Relaxed structures: WMo3S4Se4

The amount of P in WMo3S4Se4 was varied, by putting it in place of one Se atom (site 4 of 4) in cells of 36 and 12 atoms. In each cell the atoms and the lattice relaxed.

WMo3S4Se4 (P3m1), relaxed in PBE+D3(BJ) (VASP):
{"group": "P3m1", "cell": {"a": 3.213, "c": 24.816}, "sites": [["Mo", "1a", 0, 0, 0.8692], ["Mo", "1b", "1/3", "2/3", 0.1189], ["Mo", "1b", "1/3", "2/3", 0.6286], ["S", "1a", 0, 0, 0.0572], ["S", "1a", 0, 0, 0.5664], ["S", "1a", 0, 0, 0.6908], ["S", "1b", "1/3", "2/3", 0.8076], ["Se", "1a", 0, 0, 0.1878], ["Se", "1b", "1/3", "2/3", 0.3094], ["Se", "1b", "1/3", "2/3", 0.4475], ["Se", "1b", "1/3", "2/3", 0.9382], ["W", "1a", 0, 0, 0.3784]]}

P substituting for Se (site 4 of 4) in WMo3S4Se4 (P3m1), 8.33% P, spin-polarized, relaxed in PBE+D3(BJ) (VASP):
{"group": "P31m", "cell": {"a": 5.566, "c": 24.558}, "sites": [["Mo", "1a", 0, 0, 0.1199], ["Mo", "1a", 0, 0, 0.6264], ["Mo", "2b", "1/3", "2/3", 0.1198], ["Mo", "2b", "1/3", "2/3", 0.6259], ["Mo", "3c", 0, 0.6667, 0.8681], ["P", "1a", 0, 0, 0.4459], ["S", "1a", 0, 0, 0.806], ["S", "2b", "1/3", "2/3", 0.806], ["S", "3c", 0, 0.6659, 0.6889], ["S", "3c", 0, 0.6667, 0.0576], ["S", "3c", 0, 0.669, 0.5633], ["Se", "1a", 0, 0, 0.311], ["Se", "1a", 0, 0, 0.9379], ["Se", "2b", "1/3", "2/3", 0.3121], ["Se", "2b", "1/3", "2/3", 0.4507], ["Se", "2b", "1/3", "2/3", 0.9379], ["Se", "3c", 0, 0.6665, 0.1896], ["W", "3c", 0, 0.6713, 0.3818]]}

P substituting for Se (site 4 of 4) in WMo3S4Se4 (P3m1), 25% P, spin-polarized, relaxed in PBE+D3(BJ) (VASP):
12
Lattice="-1.6034 2.7771 0 -1.6034 -2.7771 0 0 0 24.4235" pbc="T T T"
S 0 0 1.422
Mo -1.603 -0.926 2.952
Se 0 0 4.668
Se -1.603 -0.926 7.668
W 0 0 9.428
P -1.603 -0.926 10.959
S 0 0 13.687
Mo -1.603 -0.926 15.236
S 0 0 16.781
S -1.603 -0.926 19.656
Mo 0 0 21.184
Se -1.603 -0.926 22.899
